Relaxed structures: Mo2NiCuAl6

In Mo2NiCuAl6, every Mo atom was replaced by Ir or Pt. Each began in the structure of Mo2NiCuAl6, and the atoms and the lattice relaxed within its symmetry.

Ir2NiCuAl6 (Amm2), unstable to distortion according to a learned potential, relaxed in PBEsol (VASP):
{"group": "Amm2", "cell": {"a": 4.423, "b": 4.423, "c": 13.838}, "sites": [["Al", "2a", 0, 0, 0.1946], ["Al", "2a", 0, 0, 0.8053], ["Al", "2a", 0, 0, 0.9986], ["Al", "2b", 0.5, 0, 0.3089], ["Al", "2b", 0.5, 0, 0.4999], ["Al", "2b", 0.5, 0, 0.6954], ["Cu", "2b", 0.5, 0, 0.1028], ["Ir", "2a", 0, 0, 0.6049], ["Ir", "2b", 0.5, 0, 0.8953], ["Ni", "2a", 0, 0, 0.3942]]}

Pt2NiCuAl6 (Amm2), unstable to distortion according to a learned potential, relaxed in PBEsol (VASP):
{"group": "Amm2", "cell": {"a": 4.501, "b": 4.513, "c": 13.689}, "sites": [["Al", "2a", 0, 0, 0.1974], ["Al", "2a", 0, 0, 0.8069], ["Al", "2a", 0, 0, 0.9999], ["Al", "2b", 0.5, 0, 0.3069], ["Al", "2b", 0.5, 0, 0.4985], ["Al", "2b", 0.5, 0, 0.6939], ["Cu", "2b", 0.5, 0, 0.1066], ["Ni", "2a", 0, 0, 0.3881], ["Pt", "2a", 0, 0, 0.6047], ["Pt", "2b", 0.5, 0, 0.8971]]}
